YSc2Pd3 (P4/mmm)

The starting structure is a calculated one from the Alexandria database (agm003436564).

How was it computed?
We optimised the atoms and lattice with plane-wave r2SCAN in our DFT code, keeping the symmetry. For comparison we relaxed it with PBEsol (our DFT code).

Computing times, on virtual CPUs of a shared AMD EPYC server
Method | k-points | One run
r2SCAN (our DFT code) | 12×12×4 | 39 s on 1 CPU
PBEsol (our DFT code) | 12×12×4 | 28 s on 1 CPU
r2SCAN-L (VASP) | 12×12×4 | not given
r2SCAN+rVV10 (our DFT code) | 12×12×4 | 32 s on 1 CPU
HSE06 (our DFT code) | 10×10×3 | 87 s on 4 CPUs
One run is the wall time to compute the 6-atom cell from scratch, at fixed geometry with those k-points, plus any analysis of its bands, orbitals and charges, which differs between methods.

The plasma energy is the unscreened one, from the bands' slopes on the Fermi surface, which was sampled on a fine grid of its own, and not on the k-mesh. It is not the plasmon's energy, which is shifted by transitions between bands. Among metals that have been measured, Drude fits to optical data mostly come within 10% of such values for simple and noble metals. They are up to about 40% lower for transition metals and their compounds, and lower still for strongly correlated ones. The mean over directions is a root mean square. The resistivity is only the part that phonons cause in a perfect, ordered crystal, by the Boltzmann equation with harmonic phonons and no thermal expansion. In tests, half of 74 compounds measured 1.1 to 2 times r2SCAN's value, or 1.2 to 2.1 times PBEsol's, in part from their defects. A quarter measured more, carbides often several times as much, and a few about a third less than was computed. The mean over directions is the inverse of the mean conductivity, and is near a polycrystal's value.

Where are the atoms?
Tetragonal, P4/mmm (No. 123), with a = 3.355 Å, c = 10.140 Å
Sc 2g (0, 0, 0.3403)
Y 1a (0, 0, 0)
Pd 1d (1/2, 1/2, 1/2), 2h (1/2, 1/2, 0.1897)

What does the calculation predict?
Formation energy (eV/atom): r2SCAN gives −0.916, PBEsol gives −0.876
Volume per atom (Å³): r2SCAN gives 19.02, PBEsol gives 18.52
Resistivity from phonons at 300 K (mean over directions), in μΩ cm: r2SCAN gives 13.2, PBEsol gives 14.4
Drude plasma energy (mean over directions), in eV: r2SCAN gives 6.00, PBEsol gives 5.86

It has no band gap in r2SCAN. It has none in HSE06 either.

What is known of its stability?
At 0 K, r2SCAN finds no imaginary vibration in a supercell of 192 atoms.